Relaxed structures: LiYS2

Biaxial strain was applied to LiYS2 in the (001) plane. Positive strain is tensile. The atoms and the rest of the lattice relaxed, so that the only stress is the imposed one.

LiYS2 (I41/amd), relaxed in mBEEF (VASP):
{"group": "I4_1/amd", "origin": 2, "cell": {"a": 5.422, "c": 11.211}, "sites": [["Li", "4b", 0, 0.25, 0.375], ["S", "8e", 0, 0.25, 0.1183], ["Y", "4a", 0, 0.25, 0.875]]}

LiYS2 (I41/amd), -1.6% biaxial strain in the (001) plane, relaxed in r2SCAN (our DFT code):
{"group": "I4_1/amd", "origin": 2, "cell": {"a": 5.343, "c": 11.341}, "sites": [["Li", "4b", 0, 0.25, 0.375], ["S", "8e", 0, 0.25, 0.1166], ["Y", "4a", 0, 0.25, 0.875]]}

LiYS2 (I41/amd), -1.6% biaxial strain in the (001) plane, relaxed in PBEsol (our DFT code):
{"group": "I4_1/amd", "origin": 2, "cell": {"a": 5.293, "c": 11.103}, "sites": [["Li", "4b", 0, 0.25, 0.375], ["S", "8e", 0, 0.25, 0.1191], ["Y", "4a", 0, 0.25, 0.875]]}

LiYS2 (I41/amd), -1.6% biaxial strain in the (001) plane, relaxed in LDA (GPAW):
{"group": "I4_1/amd", "origin": 2, "cell": {"a": 5.247, "c": 10.95}, "sites": [["Li", "4b", 0, 0.25, 0.375], ["S", "8e", 0, 0.25, 0.1203], ["Y", "4a", 0, 0.25, 0.875]]}

LiYS2 (I41/amd), -1.6% biaxial strain in the (001) plane, relaxed in mBEEF (VASP):
{"group": "I4_1/amd", "origin": 2, "cell": {"a": 5.336, "c": 11.439}, "sites": [["Li", "4b", 0, 0.25, 0.375], ["S", "8e", 0, 0.25, 0.1151], ["Y", "4a", 0, 0.25, 0.875]]}

LiYS2 (I41/amd), -0.8% biaxial strain in the (001) plane, relaxed in r2SCAN (our DFT code):
{"group": "I4_1/amd", "origin": 2, "cell": {"a": 5.387, "c": 11.259}, "sites": [["Li", "4b", 0, 0.25, 0.375], ["S", "8e", 0, 0.25, 0.1177], ["Y", "4a", 0, 0.25, 0.875]]}

LiYS2 (I41/amd), -0.8% biaxial strain in the (001) plane, relaxed in PBEsol (our DFT code):
{"group": "I4_1/amd", "origin": 2, "cell": {"a": 5.337, "c": 11.034}, "sites": [["Li", "4b", 0, 0.25, 0.375], ["S", "8e", 0, 0.25, 0.1201], ["Y", "4a", 0, 0.25, 0.875]]}

LiYS2 (I41/amd), -0.8% biaxial strain in the (001) plane, relaxed in LDA (GPAW):
{"group": "I4_1/amd", "origin": 2, "cell": {"a": 5.29, "c": 10.886}, "sites": [["Li", "4b", 0, 0.25, 0.375], ["S", "8e", 0, 0.25, 0.1212], ["Y", "4a", 0, 0.25, 0.875]]}

LiYS2 (I41/amd), -0.8% biaxial strain in the (001) plane, relaxed in mBEEF (VASP):
{"group": "I4_1/amd", "origin": 2, "cell": {"a": 5.379, "c": 11.325}, "sites": [["Li", "4b", 0, 0.25, 0.375], ["S", "8e", 0, 0.25, 0.1167], ["Y", "4a", 0, 0.25, 0.875]]}

LiYS2 (I41/amd), +0.8% biaxial strain in the (001) plane, relaxed in r2SCAN (our DFT code):
{"group": "I4_1/amd", "origin": 2, "cell": {"a": 5.473, "c": 11.115}, "sites": [["Li", "4b", 0, 0.25, 0.375], ["S", "8e", 0, 0.25, 0.1196], ["Y", "4a", 0, 0.25, 0.875]]}

LiYS2 (I41/amd), +0.8% biaxial strain in the (001) plane, relaxed in PBEsol (our DFT code):
{"group": "I4_1/amd", "origin": 2, "cell": {"a": 5.423, "c": 10.911}, "sites": [["Li", "4b", 0, 0.25, 0.375], ["S", "8e", 0, 0.25, 0.1216], ["Y", "4a", 0, 0.25, 0.875]]}

LiYS2 (I41/amd), +0.8% biaxial strain in the (001) plane, relaxed in LDA (GPAW):
{"group": "I4_1/amd", "origin": 2, "cell": {"a": 5.375, "c": 10.769}, "sites": [["Li", "4b", 0, 0.25, 0.375], ["S", "8e", 0, 0.25, 0.1227], ["Y", "4a", 0, 0.25, 0.875]]}

LiYS2 (I41/amd), +0.8% biaxial strain in the (001) plane, relaxed in mBEEF (VASP):
{"group": "I4_1/amd", "origin": 2, "cell": {"a": 5.466, "c": 11.133}, "sites": [["Li", "4b", 0, 0.25, 0.375], ["S", "8e", 0, 0.25, 0.1193], ["Y", "4a", 0, 0.25, 0.875]]}

LiYS2 (I41/amd), +1.6% biaxial strain in the (001) plane, relaxed in r2SCAN (our DFT code):
{"group": "I4_1/amd", "origin": 2, "cell": {"a": 5.517, "c": 11.049}, "sites": [["Li", "4b", 0, 0.25, 0.375], ["S", "8e", 0, 0.25, 0.1204], ["Y", "4a", 0, 0.25, 0.875]]}

LiYS2 (I41/amd), +1.6% biaxial strain in the (001) plane, relaxed in PBEsol (our DFT code):
{"group": "I4_1/amd", "origin": 2, "cell": {"a": 5.466, "c": 10.855}, "sites": [["Li", "4b", 0, 0.25, 0.375], ["S", "8e", 0, 0.25, 0.1223], ["Y", "4a", 0, 0.25, 0.875]]}

LiYS2 (I41/amd), +1.6% biaxial strain in the (001) plane, relaxed in LDA (GPAW):
{"group": "I4_1/amd", "origin": 2, "cell": {"a": 5.418, "c": 10.716}, "sites": [["Li", "4b", 0, 0.25, 0.375], ["S", "8e", 0, 0.25, 0.1234], ["Y", "4a", 0, 0.25, 0.875]]}

LiYS2 (I41/amd), +1.6% biaxial strain in the (001) plane, relaxed in mBEEF (VASP):
{"group": "I4_1/amd", "origin": 2, "cell": {"a": 5.509, "c": 11.039}, "sites": [["Li", "4b", 0, 0.25, 0.375], ["S", "8e", 0, 0.25, 0.1204], ["Y", "4a", 0, 0.25, 0.875]]}

LiYS2 (I41/amd), +1.6% biaxial strain in the (001) plane, other dimensions held, relaxed in r2SCAN (our DFT code):
{"group": "I4_1/amd", "origin": 2, "cell": {"a": 5.517, "c": 11.185}, "sites": [["Li", "4b", 0, 0.25, 0.375], ["S", "8e", 0, 0.25, 0.1184], ["Y", "4a", 0, 0.25, 0.875]]}

LiYS2 (I41/amd), +1.6% biaxial strain in the (001) plane, other dimensions held, relaxed in PBEsol (our DFT code):
{"group": "I4_1/amd", "origin": 2, "cell": {"a": 5.466, "c": 10.97}, "sites": [["Li", "4b", 0, 0.25, 0.375], ["S", "8e", 0, 0.25, 0.1207], ["Y", "4a", 0, 0.25, 0.875]]}

LiYS2 (I41/amd), +1.6% biaxial strain in the (001) plane, other dimensions held, relaxed in LDA (GPAW):
{"group": "I4_1/amd", "origin": 2, "cell": {"a": 5.418, "c": 10.826}, "sites": [["Li", "4b", 0, 0.25, 0.375], ["S", "8e", 0, 0.25, 0.1218], ["Y", "4a", 0, 0.25, 0.875]]}

LiYS2 (I41/amd), +1.6% biaxial strain in the (001) plane, other dimensions held, relaxed in mBEEF (VASP):
{"group": "I4_1/amd", "origin": 2, "cell": {"a": 5.509, "c": 11.212}, "sites": [["Li", "4b", 0, 0.25, 0.375], ["S", "8e", 0, 0.25, 0.118], ["Y", "4a", 0, 0.25, 0.875]]}
